Relaxed structures: Cd3SeTe2

In Cd3SeTe2, one Te atom in 8 (site 2 of 3) was replaced by S, Sb or I. All runs used one cell of 24 atoms, in which the atoms and the lattice relaxed.

Cd3SeTe2 (P-4m2), relaxed in HSE06:
{"group": "P-4m2", "cell": {"a": 4.548, "c": 19.222}, "sites": [["Cd", "2g", 0, 0.5, 0.087], ["Cd", "2g", 0, 0.5, 0.4124], ["Cd", "2g", 0, 0.5, 0.7621], ["Se", "2e", 0, 0, 0.1625], ["Te", "1b", 0.5, 0.5, 0], ["Te", "1d", 0, 0, 0.5], ["Te", "2f", 0.5, 0.5, 0.3251]]}

S substituting for Te (site 2 of 3) in Cd3SeTe2 (P-4m2), 1 in 8, relaxed in r2SCAN:
24
Lattice="-4.5052 4.5071 0 -4.5052 -4.5071 0 4.5052 0 18.9854" pbc="T T T"
Te -2.253 2.254 0.03
Te -2.253 -2.254 0.11
Cd -6.758 -0.044 1.759
Cd -2.253 0.044 1.759
Se -4.505 0 3.219
Se 0 0 3.219
Cd -4.372 -2.254 4.671
Cd -4.638 2.254 4.671
S -2.253 -2.254 6.147
Te -2.253 2.254 6.18
Cd -2.253 -0.167 7.661
Cd -6.758 0.167 7.661
Te -4.505 0 9.357
Te 0 0 9.357
Cd 0.051 -2.254 11.055
Cd -0.051 2.254 11.055
Te -2.253 -2.254 12.705
Te -2.253 2.254 12.796
Cd -2.253 -0.036 14.442
Cd 2.253 0.036 14.442
Se -4.505 0 15.905
Se 0 0 15.905
Cd 0.032 -2.254 17.367
Cd -0.032 2.254 17.367

S substituting for Te (site 2 of 3) in Cd3SeTe2 (P-4m2), 1 in 8, relaxed in PBEsol:
24
Lattice="-4.4607 4.4627 0 -4.4607 -4.4627 0 4.4607 0 18.8093" pbc="T T T"
Te -2.23 2.231 0.026
Te -2.23 -2.231 0.111
Cd -6.691 -0.045 1.741
Cd -2.23 0.045 1.741
Se -4.461 0 3.19
Se 0 0 3.19
Cd -4.329 -2.231 4.633
Cd -4.592 2.231 4.633
S -2.23 -2.231 6.095
Te -2.23 2.231 6.13
Cd -2.23 -0.167 7.594
Cd -6.691 0.167 7.594
Te -4.461 0 9.272
Te 0 0 9.272
Cd 0.053 -2.231 10.95
Cd -0.053 2.231 10.95
Te -2.23 -2.231 12.578
Te -2.23 2.231 12.677
Cd -2.23 -0.038 14.303
Cd 2.23 0.038 14.303
Se -4.461 0 15.754
Se 0 0 15.754
Cd 0.034 -2.231 17.206
Cd -0.034 2.231 17.206

S substituting for Te (site 2 of 3) in Cd3SeTe2 (P-4m2), 1 in 8, relaxed in HSE06:
24
Lattice="-4.5069 4.5088 0 -4.5069 -4.5088 0 4.5069 0 19.0361" pbc="T T T"
Te -2.253 2.254 0.034
Te -2.253 -2.254 0.103
Cd -6.76 -0.039 1.759
Cd -2.253 0.039 1.759
Se -4.507 0 3.227
Se 0 0 3.227
Cd -4.376 -2.254 4.688
Cd -4.638 2.254 4.688
S -2.253 -2.254 6.171
Te -2.253 2.254 6.202
Cd -2.253 -0.164 7.689
Cd -6.76 0.164 7.689
Te -4.507 0 9.386
Te 0 0 9.386
Cd 0.045 -2.254 11.083
Cd -0.045 2.254 11.083
Te -2.253 -2.254 12.741
Te -2.253 2.254 12.819
Cd -2.253 -0.03 14.473
Cd 2.253 0.03 14.473
Se -4.507 0 15.944
Se 0 0 15.944
Cd 0.027 -2.254 17.414
Cd -0.027 2.254 17.414

Sb substituting for Te (site 2 of 3) in Cd3SeTe2 (P-4m2), 1 in 8, relaxed in r2SCAN:
24
Lattice="-4.4897 4.494 0 -4.4897 -4.494 0 4.4897 0 19.5864" pbc="T T T"
Cd -6.735 0.002 1.686
Cd -2.245 -0.002 1.686
Se -4.49 0 3.154
Se 0 0 3.154
Cd -4.43 -2.247 4.64
Cd -4.549 2.247 4.64
Sb -2.245 -2.247 6.375
Te -2.245 2.247 6.372
Cd -2.245 -0.052 8.086
Cd -6.735 0.052 8.086
Te -4.49 0 9.818
Te 0 0 9.818
Cd -0.003 -2.247 11.53
Cd 0.003 2.247 11.53
Te -2.245 -2.247 13.238
Te -2.245 2.247 13.23
Cd -2.245 0.002 14.938
Cd 2.245 -0.002 14.938
Se -4.49 0 16.404
Se 0 0 16.404
Cd -0.002 -2.247 17.878
Cd 0.002 2.247 17.878
Te -2.245 -2.247 19.574
Te -2.245 2.247 19.568

Sb substituting for Te (site 2 of 3) in Cd3SeTe2 (P-4m2), 1 in 8, relaxed in PBEsol:
24
Lattice="-4.4435 4.4472 0 -4.4435 -4.4472 0 4.4435 0 19.4122" pbc="T T T"
Cd -6.665 0.004 1.672
Cd -2.222 -0.004 1.672
Se -4.443 0 3.13
Se 0 0 3.13
Cd -4.389 -2.224 4.606
Cd -4.498 2.224 4.606
Sb -2.222 -2.224 6.323
Te -2.222 2.224 6.32
Cd -6.665 0.046 8.016
Cd -2.222 -0.046 8.016
Te -4.443 0 9.728
Te 0 0 9.728
Cd -0.005 -2.224 11.424
Cd 0.005 2.224 11.424
Te -2.222 -2.224 13.116
Te -2.222 2.224 13.104
Cd -2.222 0.004 14.8
Cd 2.222 -0.004 14.8
Se -4.443 0 16.255
Se 0 0 16.255
Cd -0.003 -2.224 17.719
Cd 0.003 2.224 17.719
Te -2.222 -2.224 19.403
Te -2.222 2.224 19.393

Sb substituting for Te (site 2 of 3) in Cd3SeTe2 (P-4m2), 1 in 8, relaxed in HSE06:
24
Lattice="-4.4979 4.4949 0 -4.4979 -4.4949 0 4.4979 0 19.6155" pbc="T T T"
Cd -6.747 0.002 1.684
Cd -2.249 -0.002 1.684
Se -4.498 0 3.157
Se 0 0 3.157
Cd -4.443 -2.247 4.647
Cd -4.553 2.247 4.647
Sb -2.249 -2.247 6.386
Te -2.249 2.247 6.386
Cd -6.747 0.049 8.11
Cd -2.249 -0.049 8.11
Te -4.498 0 9.834
Te 0 0 9.834
Cd -0.002 -2.247 11.55
Cd 0.002 2.247 11.55
Te -2.249 2.247 13.246
Te -2.249 -2.247 13.252
Cd -2.249 0.001 14.956
Cd 2.249 -0.001 14.956
Se -4.498 0 16.425
Se 0 0 16.425
Cd -0.002 -2.247 17.906
Cd 0.002 2.247 17.906
Te -2.249 -2.247 19.6
Te -2.249 2.247 19.594

I substituting for Te (site 2 of 3) in Cd3SeTe2 (P-4m2), 1 in 8, relaxed in r2SCAN:
24
Lattice="-4.5563 4.6086 0 -4.5563 -4.6086 0 4.5563 0 19.3468" pbc="T T T"
Cd -6.834 0.012 1.597
Cd -2.278 -0.012 1.597
Se -4.556 0 3.084
Se 0 0 3.084
Cd -4.711 -2.304 4.379
Cd -4.402 2.304 4.379
Te -2.278 2.304 6.309
I -2.278 -2.304 6.361
Cd -6.834 -0.153 8.125
Cd -2.278 0.153 8.125
Te -4.556 0 9.765
Te 0 0 9.765
Cd -0.011 -2.304 11.457
Cd 0.011 2.304 11.457
Te -2.278 -2.304 13.121
Te -2.278 2.304 13.102
Cd -2.278 0.008 14.783
Cd 2.278 -0.008 14.783
Se -4.556 0 16.2
Se 0 0 16.2
Cd -0.008 -2.304 17.62
Cd 0.008 2.304 17.62
Te -2.278 -2.304 19.307
Te -2.278 2.304 19.289

I substituting for Te (site 2 of 3) in Cd3SeTe2 (P-4m2), 1 in 8, relaxed in PBEsol:
24
Lattice="-4.5131 4.5547 0 -4.5131 -4.5547 0 4.5131 0 19.1519" pbc="T T T"
Cd -6.77 0.01 1.585
Cd -2.257 -0.01 1.585
Se -4.513 0 3.057
Se 0 0 3.057
Cd -4.651 -2.277 4.361
Cd -4.375 2.277 4.361
Te -2.257 2.277 6.242
I -2.257 -2.277 6.287
Cd -6.77 -0.138 8.035
Cd -2.257 0.138 8.035
Te -4.513 0 9.662
Te 0 0 9.662
Cd -0.01 -2.277 11.335
Cd 0.01 2.277 11.335
Te -2.257 -2.277 12.98
Te -2.257 2.277 12.964
Cd -2.257 0.007 14.627
Cd 2.257 -0.007 14.627
Se -4.513 0 16.036
Se 0 0 16.036
Cd -0.007 -2.277 17.448
Cd 0.007 2.277 17.448
Te -2.257 -2.277 19.113
Te -2.257 2.277 19.098

I substituting for Te (site 2 of 3) in Cd3SeTe2 (P-4m2), 1 in 8, relaxed in HSE06:
24
Lattice="-4.5627 4.6087 0 -4.5627 -4.6087 0 4.5627 0 19.414" pbc="T T T"
Cd -6.844 0.012 1.597
Cd -2.281 -0.012 1.597
Se -4.563 0 3.094
Se 0 0 3.094
Cd -4.729 -2.304 4.4
Cd -4.397 2.304 4.4
Te -2.281 2.304 6.343
I -2.281 -2.304 6.394
Cd -6.844 -0.151 8.162
Cd -2.281 0.151 8.162
Te -4.563 0 9.8
Te 0 0 9.8
Cd -0.011 -2.304 11.498
Cd 0.011 2.304 11.498
Te -2.281 2.304 13.142
Te -2.281 -2.304 13.16
Cd -2.281 0.007 14.826
Cd 2.281 -0.007 14.826
Se -4.563 0 16.251
Se 0 0 16.251
Cd -0.008 -2.304 17.683
Cd 0.008 2.304 17.683
Te -2.281 -2.304 19.369
Te -2.281 2.304 19.352
